Relaxed structures: YNbO4

One point defect at a time was put into YNbO4: O vacancy (site 4 of 4); Nb vacancy. The perfect cell has 24 atoms. Its lattice was held, and the atoms relaxed.

A neutral O vacancy (site 4 of 4) in YNbO4 (P21), 24-atom cell, relaxed in PBEsol (VASP):
23
Lattice="4.349 0 5.3357 -5.1579 5.1769 -0.0642 -5.1579 -5.1769 -0.0642" pbc="T T T"
Y -6.555 -2.483 0.136
Y -6.604 2.68 0.119
O -4.53 -3.216 0.498
O -4.559 2.021 0.479
O -2.937 -1.345 1.379
O -2.95 3.941 1.35
O -2.504 1.153 1.529
O -5.724 -1.594 2.186
O -0.574 -1.616 2.294
Nb -4.093 -2.874 2.429
Nb -4.1 2.29 2.38
Nb -7.067 -0.316 2.755
Nb -1.888 -0.297 2.845
O -5.444 0.991 2.843
O -0.24 0.975 2.995
O -3.433 -1.441 3.724
O -3.483 3.711 3.689
O -2.969 -3.924 3.764
O -3.046 1.241 3.872
O -1.347 -0.597 4.716
O -1.435 4.573 4.748
Y -4.592 0.065 5.025
Y 0.661 0.099 5.09

A neutral Nb vacancy in YNbO4 (P21), 24-atom cell, spin-polarized, relaxed in PBEsol (VASP):
23
Lattice="4.349 0 5.3357 -5.1579 5.1769 -0.0642 -5.1579 -5.1769 -0.0642" pbc="T T T"
Y -6.715 -2.724 0.104
Y -6.549 2.845 0.116
O -4.538 -3.138 0.319
O -4.467 1.894 0.433
O -5.793 -0.661 0.827
O -3.245 -1.473 0.991
O -3.331 1.189 1.056
O -7.588 1.235 1.406
O -2.986 3.789 1.394
O -5.676 -1.618 1.933
Nb -3.877 -2.832 2.371
Nb -4.047 2.458 2.575
Nb -6.922 -0.152 2.715
O -0.429 -1.681 2.844
O -5.334 0.913 2.91
O -0.198 1.322 2.871
O -3.251 3.853 3.747
O -2.989 -4.074 3.813
O -3.427 -1.601 3.778
O -2.948 1.456 3.877
Y 0.211 -0.141 4.501
O -1.124 4.521 4.634
Y -4.309 0.098 4.922
